Relaxed structures: CoPtNi

The amount of Pd in CoPtNi was varied, by putting it in place of one Pt atom in cells of 24 and 12 atoms. In each cell the atoms and the lattice relaxed.

CoPtNi (P4/nmm), spin-polarized, relaxed in optB86b-vdW (VASP) (doubtful):
{"group": "P4/nmm", "origin": 2, "cell": {"a": 2.65, "c": 10.563}, "sites": [["Co", "2c", 0.25, 0.25, 0.0734], ["Ni", "2c", 0.25, 0.25, 0.425], ["Pt", "2c", 0.25, 0.25, 0.7503]]}

Pd substituting for Pt in CoPtNi (P4/nmm), 25% Pd, spin-polarized, relaxed in PBEsol (Quantum ESPRESSO):
12
Lattice="-2.6245 2.6245 0 -2.6245 -2.6245 0 2.6245 0 10.4903" pbc="T T T"
Co -2.625 -1.312 0.776
Co -2.625 1.312 0.776
Pd -3.937 0 2.624
Pt -1.312 0 2.621
Ni -2.625 -1.312 4.459
Ni -2.625 1.312 4.459
Ni -1.312 0 6.03
Ni 1.312 0 6.027
Pt 0 -1.312 7.866
Pt 0 1.312 7.866
Co -1.312 0 9.724
Co 1.312 0 9.713

Pd substituting for Pt in CoPtNi (P4/nmm), 25% Pd, spin-polarized, relaxed in optB86b-vdW (VASP):
12
Lattice="-2.6444 2.6444 0 -2.6444 -2.6444 0 2.6444 0 10.5617" pbc="T T T"
Co -2.644 -1.322 0.777
Co -2.644 1.322 0.777
Pd -3.967 0 2.638
Pt -1.322 0 2.636
Ni -2.644 -1.322 4.488
Ni -2.644 1.322 4.488
Ni -1.322 0 6.069
Ni 1.322 0 6.067
Pt 0 -1.322 7.923
Pt 0 1.322 7.923
Co -1.322 0 9.798
Co 1.322 0 9.787
